Relaxed structures: BaMg2Au2

A uniaxial stress strained BaMg2Au2 along [001]. Positive strain is tensile. Indices refer to the conventional cell of the ordered crystal (I4/mmm). The atoms and the rest of the lattice relaxed, so that the only stress is the imposed one.

BaMg2Au2 (I4/mmm), relaxed in r2SCAN (VASP):
{"group": "I4/mmm", "cell": {"a": 4.461, "c": 12.658}, "sites": [["Au", "4e", 0, 0, 0.3791], ["Ba", "2a", 0, 0, 0], ["Mg", "4d", 0, 0.5, 0.25]]}

BaMg2Au2 (I4/mmm), relaxed in SCAN (VASP):
{"group": "I4/mmm", "cell": {"a": 4.438, "c": 12.498}, "sites": [["Au", "4e", 0, 0, 0.3784], ["Ba", "2a", 0, 0, 0], ["Mg", "4d", 0, 0.5, 0.25]]}

BaMg2Au2 (I4/mmm), relaxed in LDA (SIESTA):
{"group": "I4/mmm", "cell": {"a": 4.383, "c": 12.329}, "sites": [["Au", "4e", 0, 0, 0.3836], ["Ba", "2a", 0, 0, 0], ["Mg", "4d", 0, 0.5, 0.25]]}

BaMg2Au2 (I4/mmm), -0.75% uniaxial strain along [001], relaxed in r2SCAN (VASP):
{"group": "I4/mmm", "cell": {"a": 4.473, "c": 12.562}, "sites": [["Au", "4e", 0, 0, 0.3793], ["Ba", "2a", 0, 0, 0], ["Mg", "4d", 0, 0.5, 0.25]]}

BaMg2Au2 (I4/mmm), -0.75% uniaxial strain along [001], relaxed in PBEsol (VASP):
{"group": "I4/mmm", "cell": {"a": 4.442, "c": 12.365}, "sites": [["Au", "4e", 0, 0, 0.383], ["Ba", "2a", 0, 0, 0], ["Mg", "4d", 0, 0.5, 0.25]]}

BaMg2Au2 (I4/mmm), -0.75% uniaxial strain along [001], relaxed in LDA (SIESTA):
{"group": "I4/mmm", "cell": {"a": 4.395, "c": 12.236}, "sites": [["Au", "4e", 0, 0, 0.3834], ["Ba", "2a", 0, 0, 0], ["Mg", "4d", 0, 0.5, 0.25]]}

BaMg2Au2 (I4/mmm), +0.75% uniaxial strain along [001], relaxed in r2SCAN (VASP):
{"group": "I4/mmm", "cell": {"a": 4.45, "c": 12.752}, "sites": [["Au", "4e", 0, 0, 0.3789], ["Ba", "2a", 0, 0, 0], ["Mg", "4d", 0, 0.5, 0.25]]}

BaMg2Au2 (I4/mmm), +0.75% uniaxial strain along [001], relaxed in PBEsol (VASP):
{"group": "I4/mmm", "cell": {"a": 4.418, "c": 12.552}, "sites": [["Au", "4e", 0, 0, 0.3833], ["Ba", "2a", 0, 0, 0], ["Mg", "4d", 0, 0.5, 0.25]]}

BaMg2Au2 (I4/mmm), +0.75% uniaxial strain along [001], relaxed in LDA (SIESTA):
{"group": "I4/mmm", "cell": {"a": 4.37, "c": 12.421}, "sites": [["Au", "4e", 0, 0, 0.3838], ["Ba", "2a", 0, 0, 0], ["Mg", "4d", 0, 0.5, 0.25]]}

BaMg2Au2 (I4/mmm), +1.5% uniaxial strain along [001], relaxed in r2SCAN (VASP):
{"group": "I4/mmm", "cell": {"a": 4.44, "c": 12.847}, "sites": [["Au", "4e", 0, 0, 0.3787], ["Ba", "2a", 0, 0, 0], ["Mg", "4d", 0, 0.5, 0.25]]}

BaMg2Au2 (I4/mmm), +1.5% uniaxial strain along [001], relaxed in PBEsol (VASP):
{"group": "I4/mmm", "cell": {"a": 4.406, "c": 12.645}, "sites": [["Au", "4e", 0, 0, 0.3833], ["Ba", "2a", 0, 0, 0], ["Mg", "4d", 0, 0.5, 0.25]]}

BaMg2Au2 (I4/mmm), +1.5% uniaxial strain along [001], relaxed in SCAN (VASP):
{"group": "I4/mmm", "cell": {"a": 4.417, "c": 12.687}, "sites": [["Au", "4e", 0, 0, 0.3778], ["Ba", "2a", 0, 0, 0], ["Mg", "4d", 0, 0.5, 0.25]]}

BaMg2Au2 (I4/mmm), +1.5% uniaxial strain along [001], relaxed in LDA (SIESTA):
{"group": "I4/mmm", "cell": {"a": 4.358, "c": 12.513}, "sites": [["Au", "4e", 0, 0, 0.3839], ["Ba", "2a", 0, 0, 0], ["Mg", "4d", 0, 0.5, 0.25]]}

BaMg2Au2 (I4/mmm), +1.5% uniaxial strain along [001], other dimensions held, relaxed in r2SCAN (VASP):
{"group": "I4/mmm", "cell": {"a": 4.461, "c": 12.847}, "sites": [["Au", "4e", 0, 0, 0.3783], ["Ba", "2a", 0, 0, 0], ["Mg", "4d", 0, 0.5, 0.25]]}

BaMg2Au2 (I4/mmm), +1.5% uniaxial strain along [001], other dimensions held, relaxed in PBEsol (VASP):
{"group": "I4/mmm", "cell": {"a": 4.43, "c": 12.645}, "sites": [["Au", "4e", 0, 0, 0.383], ["Ba", "2a", 0, 0, 0], ["Mg", "4d", 0, 0.5, 0.25]]}

BaMg2Au2 (I4/mmm), +1.5% uniaxial strain along [001], other dimensions held, relaxed in LDA (SIESTA):
{"group": "I4/mmm", "cell": {"a": 4.383, "c": 12.513}, "sites": [["Au", "4e", 0, 0, 0.3837], ["Ba", "2a", 0, 0, 0], ["Mg", "4d", 0, 0.5, 0.25]]}
